Relaxed structures: NbWIrO9

In NbWIrO9, one O atom in 27 (next to 1 Ir and 1 W) was replaced by N or Cl. All runs used one cell of 36 atoms, in which the atoms and the lattice relaxed.

NbWIrO9 (P3), relaxed in r2SCAN:
{"group": "P3", "cell": {"a": 5.376, "c": 6.632}, "sites": [["Ir", "1a", 0, 0, 0.502], ["Nb", "1c", "2/3", "1/3", 0.1676], ["O", "3d", 0.0049, 0.5025, 0.9936], ["O", "3d", 0.165, 0.3302, 0.6625], ["O", "3d", 0.3256, 0.1629, 0.3413], ["W", "1b", "1/3", "2/3", 0.8382]]}

NbWIrO9 (started in P3), relaxed in PBEsol:
{"group": "P3m1", "cell": {"a": 5.373, "c": 6.628}, "sites": [["Ir", "1a", 0, 0, 0.5017], ["Nb", "1c", "2/3", "1/3", 0.1669], ["O", "3d", 0.0044, 0.5022, 0.9942], ["O", "3d", 0.1651, 0.3302, 0.6627], ["O", "3d", 0.3259, 0.1629, 0.3412], ["W", "1b", "1/3", "2/3", 0.8372]]}

NbWIrO9 (P3), relaxed in HSE06:
{"group": "P3", "cell": {"a": 5.346, "c": 6.603}, "sites": [["Ir", "1a", 0, 0, 0.5019], ["Nb", "1c", "2/3", "1/3", 0.1684], ["O", "3d", 0.0047, 0.5025, 0.9938], ["O", "3d", 0.1645, 0.3296, 0.6617], ["O", "3d", 0.325, 0.1631, 0.3415], ["W", "1b", "1/3", "2/3", 0.8387]]}

NbWIrO9 (P3), relaxed in HSEsol:
{"group": "P3", "cell": {"a": 5.319, "c": 6.575}, "sites": [["Ir", "1a", 0, 0, 0.5018], ["Nb", "1c", "2/3", "1/3", 0.1677], ["O", "3d", 0.0045, 0.5023, 0.9938], ["O", "3d", 0.1646, 0.3296, 0.6617], ["O", "3d", 0.3252, 0.1631, 0.3421], ["W", "1b", "1/3", "2/3", 0.8376]]}

Cl substituting for O (next to 1 Ir and 1 W) in NbWIrO9 (P3), 1 in 27, relaxed in r2SCAN:
36
Lattice="5.5343 0.1288 6.7654 -2.5851 4.7166 6.7078 -2.6798 -4.6232 6.6034" pbc="T T T"
Ir -0.1 0.016 3.247
O 1.342 0.879 4.268
O 0.051 -1.473 4.364
O -1.242 0.808 4.431
O -1.4 -2.344 6.576
O 2.742 0.028 6.628
O 1.389 2.41 6.722
O 1.322 -2.188 6.805
O -1.183 2.33 6.922
W -2.823 -1.697 7.418
W 2.715 -1.523 7.768
W 0.193 3.341 7.947
O -2.838 -3.101 8.724
O -1.248 3.992 8.924
O 4.163 -0.664 8.983
O 1.592 -0.588 8.975
O 0.239 1.656 9.085
Cl -1.606 -0.657 9.34
Ir 0.452 0.243 10.212
O -3.805 0.831 10.925
O 1.556 -3.794 11.015
O 0.335 -1.321 11.143
O 1.797 0.967 11.134
O 3.058 3.347 11.318
O -0.873 1.028 11.355
Nb -0.152 -3.086 12.13
Nb -2.422 1.661 12.138
Nb 3.08 1.856 12.506
O 1.406 -2.259 13.246
O -2.524 0.095 13.38
O 2.821 0.092 13.435
O 1.52 2.513 13.452
O 1.353 -0.652 15.557
O 0.222 1.727 15.611
O -1.19 -0.652 15.663
Ir 0.308 0.198 16.758

Cl substituting for O (next to 1 Ir and 1 W) in NbWIrO9 (P3), 1 in 27, relaxed in PBEsol:
36
Lattice="5.5156 0.1113 6.7561 -2.5771 4.6987 6.6873 -2.6624 -4.6237 6.5994" pbc="T T T"
Ir -0.072 -0.005 3.236
O 1.343 0.856 4.266
O 0.037 -1.483 4.353
O -1.235 0.802 4.402
O -1.371 -2.321 6.599
O 2.726 0.022 6.639
O 1.413 2.399 6.717
O 1.338 -2.205 6.785
O -1.169 2.341 6.866
W -2.822 -1.673 7.451
W 2.724 -1.506 7.759
W 0.218 3.267 7.893
O -2.783 -3.133 8.712
O -1.24 3.952 8.905
O 4.133 -0.687 8.964
O 1.538 -0.623 8.972
O 0.251 1.66 9.061
Cl -1.601 -0.678 9.373
Ir 0.416 0.225 10.199
O -3.815 0.813 10.919
O 1.529 -3.794 11.031
O 1.774 0.948 11.126
O 0.324 -1.341 11.162
O 3.011 3.309 11.246
O -0.892 1.015 11.318
Nb -0.073 -3.103 12.072
Nb -2.458 1.634 12.152
Nb 3.06 1.811 12.45
O 1.413 -2.281 13.25
O -2.509 0.08 13.359
O 2.849 0.079 13.408
O 1.528 2.482 13.426
O 1.406 -0.689 15.516
O -1.154 -0.65 15.632
O 0.22 1.686 15.587
Ir 0.285 0.162 16.701
